Relaxed structures: ZnSiO3

In ZnSiO3, one Zn atom in 8 was replaced by Cu or Cd. All runs used one cell of 40 atoms, in which the atoms and the lattice relaxed.

Cu substituting for Zn in ZnSiO3 (R32), 1 in 8, spin-polarized, relaxed in PBEsol (VASP):
{"group": "R3", "cell": {"a": 9.823, "c": 12.772}, "sites": [["Cu", "3a", 0, 0, 0.8947], ["O", "9b", 0.0124, 0.1665, 0.6662], ["O", "9b", 0.0129, 0.6672, 0.6661], ["O", "9b", 0.032, 0.3337, 0.8329], ["O", "9b", 0.0325, 0.8349, 0.8335], ["O", "9b", 0.1346, 0.1346, 0.4995], ["O", "9b", 0.1532, 0.4864, 0.6666], ["O", "9b", 0.166, 0.6989, 0.8327], ["O", "9b", 0.1668, 0.0131, 0.3327], ["Si", "3a", 0, 0, 0.3986], ["Si", "3a", 0, 0, 0.6006], ["Si", "9b", 0.0004, 0.5002, 0.6005], ["Si", "9b", 0.0012, 0.5004, 0.3988], ["Zn", "3a", 0, 0, 0.1116], ["Zn", "9b", 0.1666, 0.8333, 0.2219], ["Zn", "9b", 0.1668, 0.8324, 0.4468]]}

Cd substituting for Zn in ZnSiO3 (R32), 1 in 8, relaxed in PBEsol (VASP):
{"group": "R3", "cell": {"a": 9.919, "c": 12.806}, "sites": [["Cd", "3a", 0, 0, 0.8877], ["O", "9b", 0.0007, 0.3675, 0.5017], ["O", "9b", 0.0008, 0.8667, 0.5012], ["O", "9b", 0.0025, 0.683, 0.9999], ["O", "9b", 0.0025, 0.1864, 0.0025], ["O", "9b", 0.0137, 0.1664, 0.668], ["O", "9b", 0.0321, 0.82, 0.83], ["O", "9b", 0.165, 0.0119, 0.3349], ["O", "9b", 0.1703, 0.6972, 0.8345], ["Si", "3a", 0, 0, 0.4006], ["Si", "3a", 0, 0, 0.6026], ["Si", "9b", 0.166, 0.8311, 0.7322], ["Si", "9b", 0.169, 0.8308, 0.9345], ["Zn", "3a", 0, 0, 0.1145], ["Zn", "9b", 0.0024, 0.4985, 0.1092], ["Zn", "9b", 0.1668, 0.8326, 0.2163]]}
